Relaxed structures: YbAu2

In YbAu2, one Yb atom in 9 was replaced by Y, Hf or Ta. All runs used one cell of 27 atoms, in which the atoms and the lattice relaxed.

YbAu2 (I4/mmm), relaxed in r2SCAN:
{"group": "I4/mmm", "cell": {"a": 3.714, "c": 9.062}, "sites": [["Au", "4e", 0, 0, 0.3342], ["Yb", "2a", 0, 0, 0]]}

YbAu2 (I4/mmm), relaxed in PBEsol:
{"group": "I4/mmm", "cell": {"a": 3.659, "c": 9.0}, "sites": [["Au", "4e", 0, 0, 0.3327], ["Yb", "2a", 0, 0, 0]]}

Y substituting for Yb in YbAu2 (I4/mmm), 1 in 9, relaxed in r2SCAN:
{"group": "I4/mmm", "cell": {"a": 11.147, "c": 9.051}, "sites": [["Au", "4e", 0, 0, 0.3357], ["Au", "16m", 0.1664, 0.1664, 0.1657], ["Au", "16n", 0, 0.3328, 0.3341], ["Y", "2a", 0, 0, 0], ["Yb", "8h", 0.1669, 0.1669, 0.5], ["Yb", "8i", 0, 0.3341, 0]]}

Y substituting for Yb in YbAu2 (I4/mmm), 1 in 9, relaxed in PBEsol:
{"group": "I4/mmm", "cell": {"a": 10.983, "c": 8.988}, "sites": [["Au", "4e", 0, 0, 0.3341], ["Au", "16m", 0.1664, 0.1664, 0.167], ["Au", "16n", 0, 0.3328, 0.3325], ["Y", "2a", 0, 0, 0], ["Yb", "8h", 0.1669, 0.1669, 0.5], ["Yb", "8i", 0, 0.3342, 0]]}

Hf substituting for Yb in YbAu2 (I4/mmm), 1 in 9, relaxed in r2SCAN:
{"group": "I4/mmm", "cell": {"a": 11.086, "c": 8.998}, "sites": [["Au", "4e", 0, 0, 0.3361], ["Au", "16m", 0.1599, 0.1599, 0.1634], ["Au", "16n", 0, 0.3327, 0.3339], ["Hf", "2a", 0, 0, 0], ["Yb", "8h", 0.1688, 0.1688, 0.5], ["Yb", "8i", 0, 0.3333, 0]]}

Hf substituting for Yb in YbAu2 (I4/mmm), 1 in 9, relaxed in PBEsol:
{"group": "I4/mmm", "cell": {"a": 10.935, "c": 8.932}, "sites": [["Au", "4e", 0, 0, 0.3342], ["Au", "16m", 0.1608, 0.1608, 0.1645], ["Au", "16n", 0, 0.3327, 0.3327], ["Hf", "2a", 0, 0, 0], ["Yb", "8h", 0.1683, 0.1683, 0.5], ["Yb", "8i", 0, 0.3336, 0]]}

Ta substituting for Yb in YbAu2 (I4/mmm), 1 in 9, relaxed in r2SCAN:
{"group": "I4/mmm", "cell": {"a": 11.067, "c": 8.967}, "sites": [["Au", "4e", 0, 0, 0.3375], ["Au", "16m", 0.1567, 0.1567, 0.1624], ["Au", "16n", 0, 0.3329, 0.334], ["Ta", "2a", 0, 0, 0], ["Yb", "8h", 0.1697, 0.1697, 0.5], ["Yb", "8i", 0, 0.3329, 0]]}

Ta substituting for Yb in YbAu2 (I4/mmm), 1 in 9, relaxed in PBEsol:
{"group": "I4/mmm", "cell": {"a": 10.919, "c": 8.904}, "sites": [["Au", "4e", 0, 0, 0.3361], ["Au", "16m", 0.1575, 0.1575, 0.1634], ["Au", "16n", 0, 0.3328, 0.3327], ["Ta", "2a", 0, 0, 0], ["Yb", "8h", 0.1694, 0.1694, 0.5], ["Yb", "8i", 0, 0.3333, 0]]}
